Computed properties of MgLi8 (I4/mmm)

MgLi8 was derived from MgZn8 (I4/mmm) by replacing Zn by Li.

r2SCAN: meta-GGA DFT (our DFT code), gave the structure
PBEsol: plane-wave DFT (VASP), relaxed for itself
PET-OMAD-S: machine-learned potential, relaxed for itself

Computing times, on virtual CPUs of a shared AMD EPYC server
Method | k-points | One run
r2SCAN (our DFT code) | 9×9×9 | 38 s on 1 CPU
PBEsol (VASP) | 9×9×9 | not given
HSE06 (our DFT code) | 9×9×9 | 37 s on 8 CPUs
PET-OMAD-S | n/a | under 1 s on 1 CPU
One run is the wall time to compute the 9-atom cell from scratch, at fixed geometry with those k-points, plus any analysis of its bands, orbitals and charges, which differs between methods.

The density of states is a broadened average over interpolated bands, and can be 20% or more from the value at the Fermi level itself.

Property | r2SCAN | PBEsol | PET-OMAD-S
Formation energy (eV/atom) | −0.013 | −0.017 | −0.014
Volume per atom (Å³) | 20.75 | 19.99 | 20.12
Bulk modulus (GPa) | n/a | n/a | 16
Density of states at E_F (states/eV per atom) | 0.43 | 0.46 | n/a

It has no band gap in r2SCAN, and the states at the Fermi level are mainly Li s and Li p. It has none in HSE06 either.

At 0 K, PET-OMAD-S finds no imaginary vibration in a supercell of 72 atoms.

data_MgLi8
_symmetry_space_group_name_H-M 'I4/mmm'
_symmetry_Int_Tables_number 139
_cell_length_a 9.581
_cell_length_b 9.581
_cell_length_c 4.07
_cell_angle_alpha 90
_cell_angle_beta 90
_cell_angle_gamma 90
loop_
_atom_site_label
_atom_site_fract_x
_atom_site_fract_y
_atom_site_fract_z
Mg1 0 0 0
Li1 0.3328 0.3328 0
Li2 0 0.3316 0